Relaxed structures: AuTlBr4

In AuTlBr4, every Br atom was replaced by Cl or I. Each began in the structure of AuTlBr4, and the atoms and the lattice relaxed within its symmetry.

AuTlBr4 (C2/m), relaxed in rev-vdW-DF2 (VASP):
{"group": "C2/m", "cell": {"a": 7.791, "b": 12.781, "c": 4.218, "beta": 110.23}, "sites": [["Au", "2b", 0, 0.5, 0], ["Br", "8j", 0.2175, 0.3627, 0.3081], ["Tl", "2a", 0, 0, 0]]}

AuTlCl4 (C2/m), relaxed in r2SCAN+rVV10 (VASP):
{"group": "C2/m", "cell": {"a": 7.557, "b": 12.086, "c": 3.991, "beta": 110.12}, "sites": [["Au", "2b", 0, 0.5, 0], ["Cl", "8j", 0.2099, 0.3653, 0.2981], ["Tl", "2a", 0, 0, 0]]}

AuTlCl4 (C2/m), relaxed in rev-vdW-DF2 (VASP):
{"group": "C2/m", "cell": {"a": 7.67, "b": 12.051, "c": 4.078, "beta": 111.62}, "sites": [["Au", "2b", 0, 0.5, 0], ["Cl", "8j", 0.214, 0.364, 0.2906], ["Tl", "2a", 0, 0, 0]]}

AuTlI4 (C2/m), relaxed in rev-vdW-DF2 (VASP):
{"group": "C2/m", "cell": {"a": 8.117, "b": 13.822, "c": 4.441, "beta": 109.0}, "sites": [["Au", "2b", 0, 0.5, 0], ["I", "8j", 0.2213, 0.3633, 0.322], ["Tl", "2a", 0, 0, 0]]}

AuTlCl4 (C2/m), held on the lattice of AuTlBr4, relaxed in r2SCAN+rVV10 (VASP):
{"group": "C2/m", "cell": {"a": 7.741, "b": 12.859, "c": 4.168, "beta": 109.74}, "sites": [["Au", "2b", 0, 0.5, 0], ["Cl", "8j", 0.2071, 0.3742, 0.2853], ["Tl", "2a", 0, 0, 0]]}

AuTlCl4 (C2/m), held on the lattice of AuTlBr4, relaxed in rev-vdW-DF2 (VASP):
{"group": "C2/m", "cell": {"a": 7.792, "b": 12.781, "c": 4.218, "beta": 110.23}, "sites": [["Au", "2b", 0, 0.5, 0], ["Cl", "8j", 0.2091, 0.3725, 0.2808], ["Tl", "2a", 0, 0, 0]]}
